Relaxed structures: ScInN2

A uniaxial stress strained ScInN2 along [0001]. Positive strain is tensile. The atoms and the rest of the lattice relaxed, so that the only stress is the imposed one.

ScInN2 (P3m1), -1.2% uniaxial strain along [0001], relaxed in r2SCAN (VASP):
{"group": "P3m1", "cell": {"a": 3.608, "c": 15.753}, "sites": [["In", "1a", 0, 0, 0.1691], ["In", "1c", "2/3", "1/3", 0.3462], ["In", "1c", "2/3", "1/3", 0.9923], ["N", "1a", 0, 0, 0.0277], ["N", "1a", 0, 0, 0.3816], ["N", "1a", 0, 0, 0.6987], ["N", "1c", "2/3", "1/3", 0.2048], ["N", "1c", "2/3", "1/3", 0.5441], ["N", "1c", "2/3", "1/3", 0.8518], ["Sc", "1a", 0, 0, 0.5172], ["Sc", "1a", 0, 0, 0.8305], ["Sc", "1c", "2/3", "1/3", 0.6761]]}

ScInN2 (P3m1), -1.2% uniaxial strain along [0001], relaxed in PBEsol (VASP):
{"group": "P3m1", "cell": {"a": 3.614, "c": 15.341}, "sites": [["In", "1a", 0, 0, 0.1702], ["In", "1c", "2/3", "1/3", 0.3497], ["In", "1c", "2/3", "1/3", 0.9914], ["N", "1a", 0, 0, 0.0242], ["N", "1a", 0, 0, 0.3821], ["N", "1a", 0, 0, 0.6965], ["N", "1c", "2/3", "1/3", 0.2036], ["N", "1c", "2/3", "1/3", 0.5444], ["N", "1c", "2/3", "1/3", 0.8466], ["Sc", "1a", 0, 0, 0.5213], ["Sc", "1a", 0, 0, 0.831], ["Sc", "1c", "2/3", "1/3", 0.679]]}

ScInN2 (P3m1), -2.4% uniaxial strain along [0001], relaxed in r2SCAN (VASP):
{"group": "P3m1", "cell": {"a": 3.622, "c": 15.561}, "sites": [["In", "1a", 0, 0, 0.1698], ["In", "1c", "2/3", "1/3", 0.3476], ["In", "1c", "2/3", "1/3", 0.9927], ["N", "1a", 0, 0, 0.0261], ["N", "1a", 0, 0, 0.3811], ["N", "1a", 0, 0, 0.6977], ["N", "1c", "2/3", "1/3", 0.2039], ["N", "1c", "2/3", "1/3", 0.5438], ["N", "1c", "2/3", "1/3", 0.8501], ["Sc", "1a", 0, 0, 0.5187], ["Sc", "1a", 0, 0, 0.8312], ["Sc", "1c", "2/3", "1/3", 0.6774]]}

ScInN2 (P3m1), -2.4% uniaxial strain along [0001], relaxed in PBEsol (VASP):
{"group": "P3m1", "cell": {"a": 3.628, "c": 15.155}, "sites": [["In", "1a", 0, 0, 0.1712], ["In", "1c", "2/3", "1/3", 0.3511], ["In", "1c", "2/3", "1/3", 0.9923], ["N", "1a", 0, 0, 0.0226], ["N", "1a", 0, 0, 0.381], ["N", "1a", 0, 0, 0.6956], ["N", "1c", "2/3", "1/3", 0.2025], ["N", "1c", "2/3", "1/3", 0.5437], ["N", "1c", "2/3", "1/3", 0.8454], ["Sc", "1a", 0, 0, 0.5225], ["Sc", "1a", 0, 0, 0.832], ["Sc", "1c", "2/3", "1/3", 0.6802]]}

ScInN2 (P3m1), -3.6% uniaxial strain along [0001], relaxed in r2SCAN (VASP):
{"group": "P3m1", "cell": {"a": 3.636, "c": 15.37}, "sites": [["In", "1a", 0, 0, 0.1707], ["In", "1c", "2/3", "1/3", 0.349], ["In", "1c", "2/3", "1/3", 0.9932], ["N", "1a", 0, 0, 0.0245], ["N", "1a", 0, 0, 0.3804], ["N", "1a", 0, 0, 0.6968], ["N", "1c", "2/3", "1/3", 0.2028], ["N", "1c", "2/3", "1/3", 0.5433], ["N", "1c", "2/3", "1/3", 0.8484], ["Sc", "1a", 0, 0, 0.5202], ["Sc", "1a", 0, 0, 0.832], ["Sc", "1c", "2/3", "1/3", 0.6787]]}

ScInN2 (P3m1), -3.6% uniaxial strain along [0001], relaxed in PBEsol (VASP):
{"group": "P3m1", "cell": {"a": 3.642, "c": 14.969}, "sites": [["In", "1a", 0, 0, 0.1725], ["In", "1c", "2/3", "1/3", 0.3524], ["In", "1c", "2/3", "1/3", 0.9937], ["N", "1a", 0, 0, 0.0212], ["N", "1a", 0, 0, 0.3795], ["N", "1a", 0, 0, 0.6947], ["N", "1c", "2/3", "1/3", 0.2012], ["N", "1c", "2/3", "1/3", 0.5425], ["N", "1c", "2/3", "1/3", 0.8445], ["Sc", "1a", 0, 0, 0.5233], ["Sc", "1a", 0, 0, 0.8333], ["Sc", "1c", "2/3", "1/3", 0.6811]]}

ScInN2 (P3m1), -3.6% uniaxial strain along [0001], other dimensions held, relaxed in r2SCAN (VASP):
{"group": "P3m1", "cell": {"a": 3.594, "c": 15.37}, "sites": [["In", "1a", 0, 0, 0.1703], ["In", "1c", "2/3", "1/3", 0.3482], ["In", "1c", "2/3", "1/3", 0.9931], ["N", "1a", 0, 0, 0.0254], ["N", "1a", 0, 0, 0.3804], ["N", "1a", 0, 0, 0.6973], ["N", "1c", "2/3", "1/3", 0.2033], ["N", "1c", "2/3", "1/3", 0.5433], ["N", "1c", "2/3", "1/3", 0.8494], ["Sc", "1a", 0, 0, 0.5193], ["Sc", "1a", 0, 0, 0.832], ["Sc", "1c", "2/3", "1/3", 0.6782]]}

ScInN2 (P3m1), -3.6% uniaxial strain along [0001], other dimensions held, relaxed in PBEsol (VASP):
{"group": "P3m1", "cell": {"a": 3.601, "c": 14.969}, "sites": [["In", "1a", 0, 0, 0.172], ["In", "1c", "2/3", "1/3", 0.3515], ["In", "1c", "2/3", "1/3", 0.9933], ["N", "1a", 0, 0, 0.0221], ["N", "1a", 0, 0, 0.3798], ["N", "1a", 0, 0, 0.6952], ["N", "1c", "2/3", "1/3", 0.2016], ["N", "1c", "2/3", "1/3", 0.5427], ["N", "1c", "2/3", "1/3", 0.8452], ["Sc", "1a", 0, 0, 0.5226], ["Sc", "1a", 0, 0, 0.8332], ["Sc", "1c", "2/3", "1/3", 0.6808]]}
